Relaxed structures: B5P3Sb2

In B5P3Sb2, every B atom was replaced by Al or Ga. Each began in the structure of B5P3Sb2, and the atoms and the lattice relaxed within its symmetry.

B5P3Sb2 (R3m), relaxed in SCAN (VASP):
{"group": "R3m", "cell": {"a": 3.412, "c": 42.013}, "sites": [["B", "3a", 0, 0, 0.1935], ["B", "3a", 0, 0, 0.4057], ["B", "3a", 0, 0, 0.603], ["B", "3a", 0, 0, 0.7997], ["B", "3a", 0, 0, 0.9966], ["P", "3a", 0, 0, 0.1479], ["P", "3a", 0, 0, 0.7533], ["P", "3a", 0, 0, 0.9509], ["Sb", "3a", 0, 0, 0.3511], ["Sb", "3a", 0, 0, 0.5482]]}

B5P3Sb2 (R3m), relaxed in WC (SIESTA):
{"group": "R3m", "cell": {"a": 3.428, "c": 42.175}, "sites": [["B", "3a", 0, 0, 0.1941], ["B", "3a", 0, 0, 0.4054], ["B", "3a", 0, 0, 0.6028], ["B", "3a", 0, 0, 0.8], ["B", "3a", 0, 0, 0.9966], ["P", "3a", 0, 0, 0.1481], ["P", "3a", 0, 0, 0.7531], ["P", "3a", 0, 0, 0.9505], ["Sb", "3a", 0, 0, 0.351], ["Sb", "3a", 0, 0, 0.5485]]}

Al5P3Sb2 (R3m), relaxed in SCAN (VASP):
{"group": "R3m", "cell": {"a": 4.056, "c": 49.981}, "sites": [["Al", "3a", 0, 0, 0.1947], ["Al", "3a", 0, 0, 0.4049], ["Al", "3a", 0, 0, 0.6025], ["Al", "3a", 0, 0, 0.7999], ["Al", "3a", 0, 0, 0.9971], ["P", "3a", 0, 0, 0.1474], ["P", "3a", 0, 0, 0.7524], ["P", "3a", 0, 0, 0.9498], ["Sb", "3a", 0, 0, 0.3518], ["Sb", "3a", 0, 0, 0.5494]]}

Al5P3Sb2 (R3m), relaxed in WC (SIESTA):
{"group": "R3m", "cell": {"a": 4.077, "c": 50.17}, "sites": [["Al", "3a", 0, 0, 0.1947], ["Al", "3a", 0, 0, 0.405], ["Al", "3a", 0, 0, 0.6025], ["Al", "3a", 0, 0, 0.8], ["Al", "3a", 0, 0, 0.9972], ["P", "3a", 0, 0, 0.1473], ["P", "3a", 0, 0, 0.7523], ["P", "3a", 0, 0, 0.9498], ["Sb", "3a", 0, 0, 0.3519], ["Sb", "3a", 0, 0, 0.5494]]}

Ga5P3Sb2 (R3m), relaxed in SCAN (VASP):
{"group": "R3m", "cell": {"a": 4.044, "c": 49.735}, "sites": [["Ga", "3a", 0, 0, 0.1951], ["Ga", "3a", 0, 0, 0.4044], ["Ga", "3a", 0, 0, 0.6025], ["Ga", "3a", 0, 0, 0.7999], ["Ga", "3a", 0, 0, 0.9973], ["P", "3a", 0, 0, 0.1479], ["P", "3a", 0, 0, 0.7523], ["P", "3a", 0, 0, 0.9501], ["Sb", "3a", 0, 0, 0.3513], ["Sb", "3a", 0, 0, 0.5492]]}

Ga5P3Sb2 (R3m), relaxed in WC (SIESTA):
{"group": "R3m", "cell": {"a": 4.067, "c": 49.922}, "sites": [["Ga", "3a", 0, 0, 0.0027], ["Ga", "3a", 0, 0, 0.2], ["Ga", "3a", 0, 0, 0.3975], ["Ga", "3a", 0, 0, 0.5951], ["Ga", "3a", 0, 0, 0.8052], ["P", "3a", 0, 0, 0.05], ["P", "3a", 0, 0, 0.2478], ["P", "3a", 0, 0, 0.8525], ["Sb", "3a", 0, 0, 0.4508], ["Sb", "3a", 0, 0, 0.6484]]}
